Relaxed structures: In4AlP3As2

Films of In4AlP3As2 with (11-20) faces were cut to different thicknesses. Each has the bulk's composition, and bare surfaces. Indices refer to the conventional cell of the ordered crystal (R3m). The in-plane lattice was held at the bulk's, and all atoms relaxed.

In4AlP3As2 (R3m), relaxed in LDA (VASP):
{"group": "R3m", "cell": {"a": 4.123, "c": 50.618}, "sites": [["Al", "3a", 0, 0, 0.7992], ["As", "3a", 0, 0, 0.0506], ["As", "3a", 0, 0, 0.8473], ["In", "3a", 0, 0, 0.1996], ["In", "3a", 0, 0, 0.403], ["In", "3a", 0, 0, 0.5993], ["In", "3a", 0, 0, 0.9992], ["P", "3a", 0, 0, 0.2493], ["P", "3a", 0, 0, 0.4532], ["P", "3a", 0, 0, 0.6492]]}

The (11-20) surface of In4AlP3As2 (R3m), 4.1 Å film, relaxed in LDA (VASP):
20
Lattice="17.0399 0 0 -0.9978 7.0718 0 0 0 15.0617" pbc="T T F"
As 14.171 2.978 6.113
As 7.264 4.51 6.142
P 4.202 1.618 6.264
P 0.184 5.864 6.271
P 11.046 0.129 6.522
In 6.414 2.307 7.206
In 16.415 3.691 7.207
In 2.393 6.535 7.232
In 13.305 0.847 7.301
Al 9.327 5.112 7.257
Al 9.826 1.576 7.805
In 2.892 2.999 7.83
In 12.806 4.383 7.761
In 16.914 0.156 7.855
In 5.915 5.842 7.856
P 10.547 3.665 8.54
P 0.683 2.328 8.791
P 3.704 5.154 8.797
As 7.762 0.974 8.919
As 13.672 6.514 8.949

The (11-20) surface of In4AlP3As2 (R3m), 6.2 Å film, relaxed in LDA (VASP):
30
Lattice="17.0399 0 0 -0.9978 7.0718 0 0 0 17.1235" pbc="T T F"
As 13.94 3.226 6.156
As 7.154 4.699 6.164
P 3.998 1.804 6.268
P 0.057 6.017 6.271
P 10.873 0.265 6.497
In 13.28 0.829 6.841
In 6.388 2.312 6.783
In 16.407 3.681 6.841
In 2.435 6.515 6.851
Al 9.377 5.111 7.017
As 7.735 0.97 8.562
Al 10.176 1.237 8.562
P 0.655 2.331 8.562
In 3.199 2.658 8.562
P 10.507 3.685 8.562
In 13.073 3.997 8.562
P 3.73 5.158 8.562
In 6.27 5.474 8.562
As 13.692 6.54 8.562
In -0.736 6.877 8.562
Al 9.377 5.111 10.107
In 13.28 0.829 10.283
In 6.388 2.312 10.34
In 16.407 3.681 10.283
In 2.435 6.515 10.272
P 10.873 0.265 10.626
P 3.998 1.804 10.856
P 0.057 6.017 10.852
As 13.94 3.226 10.967
As 7.154 4.699 10.959

The (11-20) surface of In4AlP3As2 (R3m), 8.2 Å film, relaxed in LDA (VASP):
40
Lattice="17.0399 0 0 -0.9978 7.0718 0 0 0 19.1852" pbc="T T F"
As 13.97 3.195 6.07
As 7.171 4.688 6.098
P 4.043 1.794 6.244
P 0.016 6.025 6.256
P 10.869 0.267 6.587
In 6.392 2.361 6.903
In 13.253 0.89 6.984
In 16.363 3.722 6.954
In 2.352 6.572 6.959
Al 9.304 5.14 7.158
In 12.997 4.087 8.346
In 6.133 5.572 8.344
In 3.156 2.735 8.422
In -0.84 6.967 8.444
Al 10.136 1.307 8.558
P 0.642 2.38 8.606
P 10.478 3.731 8.629
P 3.639 5.218 8.611
As 7.708 1.012 8.655
As 13.619 6.589 8.666
As 14.118 3.054 10.519
As 7.209 4.548 10.531
P 10.977 0.195 10.556
P 4.138 1.682 10.574
Al 9.637 4.843 10.627
P 0.143 5.916 10.579
In -0.341 3.431 10.741
In 13.496 0.551 10.839
In 6.632 2.036 10.841
In 2.658 6.271 10.763
Al 9.803 1.604 12.027
In 16.862 0.187 12.231
In 2.851 3.037 12.226
In 12.755 4.426 12.201
In 5.893 5.897 12.282
P 10.37 3.802 12.599
P 0.515 2.49 12.929
P 3.544 5.33 12.942
As 7.67 1.152 13.087
As 13.471 6.731 13.115
